Relaxed structures: Ge4SnSTe4

Hydrostatic pressure was applied to Ge4SnSTe4. The atoms and the lattice relaxed at each pressure.

Ge4SnSTe4 (R-3m), unstable to distortion according to a learned potential, relaxed in BEEF-vdW (VASP):
{"group": "R-3m", "cell": {"a": 4.275, "c": 52.438}, "sites": [["Ge", "6c", 0, 0, 0.0948], ["Ge", "6c", 0, 0, 0.3061], ["S", "3a", 0, 0, 0], ["Sn", "3b", 0, 0, 0.5], ["Te", "6c", 0, 0, 0.2051], ["Te", "6c", 0, 0, 0.3944]]}

Ge4SnSTe4 (R-3m), at 0.5 GPa, relaxed in r2SCAN (VASP):
{"group": "R-3m", "cell": {"a": 4.184, "c": 51.223}, "sites": [["Ge", "6c", 0, 0, 0.0944], ["Ge", "6c", 0, 0, 0.3064], ["S", "3a", 0, 0, 0], ["Sn", "3b", 0, 0, 0.5], ["Te", "6c", 0, 0, 0.2053], ["Te", "6c", 0, 0, 0.394]]}

Ge4SnSTe4 (R-3m), at 0.5 GPa, relaxed in PBEsol (VASP):
{"group": "R-3m", "cell": {"a": 4.136, "c": 50.629}, "sites": [["Ge", "6c", 0, 0, 0.094], ["Ge", "6c", 0, 0, 0.307], ["S", "3a", 0, 0, 0], ["Sn", "3b", 0, 0, 0.5], ["Te", "6c", 0, 0, 0.2057], ["Te", "6c", 0, 0, 0.3936]]}

Ge4SnSTe4 (R-3m), at 0.5 GPa, relaxed in BEEF-vdW (VASP):
{"group": "R-3m", "cell": {"a": 4.258, "c": 52.255}, "sites": [["Ge", "6c", 0, 0, 0.0946], ["Ge", "6c", 0, 0, 0.3062], ["S", "3a", 0, 0, 0], ["Sn", "3b", 0, 0, 0.5], ["Te", "6c", 0, 0, 0.2052], ["Te", "6c", 0, 0, 0.3943]]}

Ge4SnSTe4 (R-3m), at 1 GPa, relaxed in r2SCAN (VASP):
{"group": "R-3m", "cell": {"a": 4.172, "c": 51.069}, "sites": [["Ge", "6c", 0, 0, 0.0943], ["Ge", "6c", 0, 0, 0.3065], ["S", "3a", 0, 0, 0], ["Sn", "3b", 0, 0, 0.5], ["Te", "6c", 0, 0, 0.2053], ["Te", "6c", 0, 0, 0.394]]}

Ge4SnSTe4 (R-3m), at 1 GPa, relaxed in PBEsol (VASP):
{"group": "R-3m", "cell": {"a": 4.124, "c": 50.485}, "sites": [["Ge", "6c", 0, 0, 0.094], ["Ge", "6c", 0, 0, 0.3071], ["S", "3a", 0, 0, 0], ["Sn", "3b", 0, 0, 0.5], ["Te", "6c", 0, 0, 0.2057], ["Te", "6c", 0, 0, 0.3935]]}

Ge4SnSTe4 (R-3m), at 1 GPa, relaxed in BEEF-vdW (VASP):
{"group": "R-3m", "cell": {"a": 4.243, "c": 52.065}, "sites": [["Ge", "6c", 0, 0, 0.0946], ["Ge", "6c", 0, 0, 0.3062], ["S", "3a", 0, 0, 0], ["Sn", "3b", 0, 0, 0.5], ["Te", "6c", 0, 0, 0.2052], ["Te", "6c", 0, 0, 0.3943]]}

Ge4SnSTe4 (R-3m), at 2 GPa, relaxed in r2SCAN (VASP):
{"group": "R-3m", "cell": {"a": 4.148, "c": 50.761}, "sites": [["Ge", "6c", 0, 0, 0.0943], ["Ge", "6c", 0, 0, 0.3066], ["S", "3a", 0, 0, 0], ["Sn", "3b", 0, 0, 0.5], ["Te", "6c", 0, 0, 0.2054], ["Te", "6c", 0, 0, 0.3939]]}

Ge4SnSTe4 (R-3m), at 2 GPa, relaxed in PBEsol (VASP):
{"group": "R-3m", "cell": {"a": 4.103, "c": 50.208}, "sites": [["Ge", "6c", 0, 0, 0.0939], ["Ge", "6c", 0, 0, 0.3072], ["S", "3a", 0, 0, 0], ["Sn", "3b", 0, 0, 0.5], ["Te", "6c", 0, 0, 0.2057], ["Te", "6c", 0, 0, 0.3934]]}

Ge4SnSTe4 (R-3m), at 2 GPa, relaxed in BEEF-vdW (VASP):
{"group": "R-3m", "cell": {"a": 4.215, "c": 51.698}, "sites": [["Ge", "6c", 0, 0, 0.0945], ["Ge", "6c", 0, 0, 0.3063], ["S", "3a", 0, 0, 0], ["Sn", "3b", 0, 0, 0.5], ["Te", "6c", 0, 0, 0.2053], ["Te", "6c", 0, 0, 0.3942]]}
